Relaxed structures: PbGeSTe

In PbGeSTe, every Ge atom was replaced by Cd or Hg. Each began in the structure of PbGeSTe, and the atoms and the lattice relaxed within its symmetry.

PbGeSTe (Cm), relaxed in LDA (VASP):
{"group": "Cm", "cell": {"a": 7.19, "b": 4.13, "c": 13.814, "beta": 100.08}, "sites": [["Ge", "2a", 0.0113, 0.5, 0.5294], ["Ge", "2a", 0.489, 0.5, 0.9758], ["Pb", "2a", 0.2388, 0, 0.7528], ["Pb", "2a", 0.2439, 0.5, 0.2525], ["S", "2a", 0.0986, 0.5, 0.8772], ["S", "2a", 0.3491, 0.5, 0.6283], ["Te", "2a", 0.1165, 0, 0.4054], ["Te", "2a", 0.348, 0, 0.0995]]}

PbGeSTe (Cm), relaxed in vdW-DF3-opt2 (Quantum ESPRESSO):
{"group": "Cm", "cell": {"a": 7.463, "b": 4.201, "c": 14.015, "beta": 100.87}, "sites": [["Ge", "2a", 0.0272, 0.5, 0.5272], ["Ge", "2a", 0.4989, 0.5, 0.9766], ["Pb", "2a", 0.241, 0, 0.7527], ["Pb", "2a", 0.2487, 0.5, 0.2514], ["S", "2a", 0.0864, 0.5, 0.8778], ["S", "2a", 0.3377, 0.5, 0.6305], ["Te", "2a", 0.1108, 0, 0.4031], ["Te", "2a", 0.3444, 0, 0.1017]]}

PbCdSTe (Cm), unstable to distortion according to a learned potential, relaxed in LDA (VASP):
{"group": "Cm", "cell": {"a": 7.219, "b": 4.168, "c": 13.805, "beta": 100.06}, "sites": [["Cd", "2a", 0.4783, 0.5, 0.9775], ["Cd", "2a", 0.4953, 0, 0.5278], ["Pb", "2a", 0.2368, 0, 0.7526], ["Pb", "2a", 0.2368, 0.5, 0.2526], ["S", "2a", 0.1119, 0.5, 0.8771], ["S", "2a", 0.3623, 0.5, 0.6282], ["Te", "2a", 0.1204, 0, 0.4033], ["Te", "2a", 0.3531, 0, 0.102]]}

PbCdSTe (Cm), unstable to distortion according to a learned potential, relaxed in vdW-DF3-opt2 (Quantum ESPRESSO):
{"group": "Cm", "cell": {"a": 7.353, "b": 4.244, "c": 14.067, "beta": 100.04}, "sites": [["Cd", "2a", 0.4796, 0.5, 0.9783], ["Cd", "2a", 0.4955, 0, 0.527], ["Pb", "2a", 0.2375, 0.5, 0.2527], ["Pb", "2a", 0.238, 0, 0.7526], ["S", "2a", 0.1084, 0.5, 0.8766], ["S", "2a", 0.359, 0.5, 0.6286], ["Te", "2a", 0.1216, 0, 0.4019], ["Te", "2a", 0.3555, 0, 0.1034]]}

PbCdSTe (Cm), unstable to distortion according to a learned potential, relaxed in r2SCAN (our DFT code):
{"group": "Cm", "cell": {"a": 7.407, "b": 4.248, "c": 14.147, "beta": 100.36}, "sites": [["Cd", "2a", 0.4867, 0.5, 0.9794], ["Cd", "2a", 0.4967, 0, 0.5252], ["Pb", "2a", 0.2414, 0.5, 0.2524], ["Pb", "2a", 0.2435, 0, 0.7525], ["S", "2a", 0.0921, 0.5, 0.8774], ["S", "2a", 0.3398, 0.5, 0.6286], ["Te", "2a", 0.1305, 0, 0.4016], ["Te", "2a", 0.3643, 0, 0.1038]]}

PbHgSTe (Cm), unstable to distortion according to a learned potential, relaxed in LDA (VASP):
{"group": "Cm", "cell": {"a": 7.577, "b": 4.195, "c": 13.993, "beta": 104.79}, "sites": [["Hg", "2a", 0.0151, 0.5, 0.5161], ["Hg", "2a", 0.4839, 0.5, 0.9781], ["Pb", "2a", 0.2057, 0, 0.7552], ["Pb", "2a", 0.2657, 0.5, 0.2483], ["S", "2a", 0.0583, 0.5, 0.8778], ["S", "2a", 0.3002, 0.5, 0.6438], ["Te", "2a", 0.1751, 0, 0.3957], ["Te", "2a", 0.391, 0, 0.106]]}

PbHgSTe (Cm), unstable to distortion according to a learned potential, relaxed in vdW-DF3-opt2 (Quantum ESPRESSO):
{"group": "Cm", "cell": {"a": 7.846, "b": 4.261, "c": 14.324, "beta": 105.67}, "sites": [["Hg", "2a", 0.0101, 0.5, 0.518], ["Hg", "2a", 0.4892, 0.5, 0.9801], ["Pb", "2a", 0.2046, 0, 0.7561], ["Pb", "2a", 0.2692, 0.5, 0.248], ["S", "2a", 0.0496, 0.5, 0.8758], ["S", "2a", 0.2897, 0.5, 0.6441], ["Te", "2a", 0.1822, 0, 0.3917], ["Te", "2a", 0.4004, 0, 0.1073]]}

PbHgSTe (Cm), unstable to distortion according to a learned potential, relaxed in r2SCAN (our DFT code):
{"group": "Cm", "cell": {"a": 8.039, "b": 4.256, "c": 14.389, "beta": 105.33}, "sites": [["Hg", "2a", 0.012, 0, 0.0185], ["Hg", "2a", 0.4935, 0.5, 0.4831], ["Pb", "2a", 0.0288, 0.5, 0.7536], ["Pb", "2a", 0.4401, 0, 0.2425], ["S", "2a", 0.129, 0, 0.3537], ["S", "2a", 0.1605, 0.5, 0.1236], ["Te", "2a", 0.3031, 0, 0.8929], ["Te", "2a", 0.307, 0.5, 0.6111]]}

PbCdSTe (Cm), held on the lattice of PbGeSTe, relaxed in PBEsol (our DFT code):
{"group": "Cm", "cell": {"a": 7.299, "b": 4.157, "c": 13.897, "beta": 100.35}, "sites": [["Cd", "2a", 0.4803, 0.5, 0.9779], ["Cd", "2a", 0.4936, 0, 0.5274], ["Pb", "2a", 0.2369, 0.5, 0.2526], ["Pb", "2a", 0.2369, 0, 0.7526], ["S", "2a", 0.1111, 0.5, 0.8773], ["S", "2a", 0.3624, 0.5, 0.628], ["Te", "2a", 0.1192, 0, 0.4026], ["Te", "2a", 0.3547, 0, 0.1026]]}

PbCdSTe (Cm), held on the lattice of PbGeSTe, relaxed in LDA (VASP):
{"group": "Cm", "cell": {"a": 7.191, "b": 4.131, "c": 13.812, "beta": 100.07}, "sites": [["Cd", "2a", 0.4787, 0.5, 0.9773], ["Cd", "2a", 0.4947, 0, 0.528], ["Pb", "2a", 0.2368, 0.5, 0.2526], ["Pb", "2a", 0.237, 0, 0.7527], ["S", "2a", 0.1117, 0.5, 0.8772], ["S", "2a", 0.3622, 0.5, 0.6281], ["Te", "2a", 0.12, 0, 0.4032], ["Te", "2a", 0.3538, 0, 0.102]]}
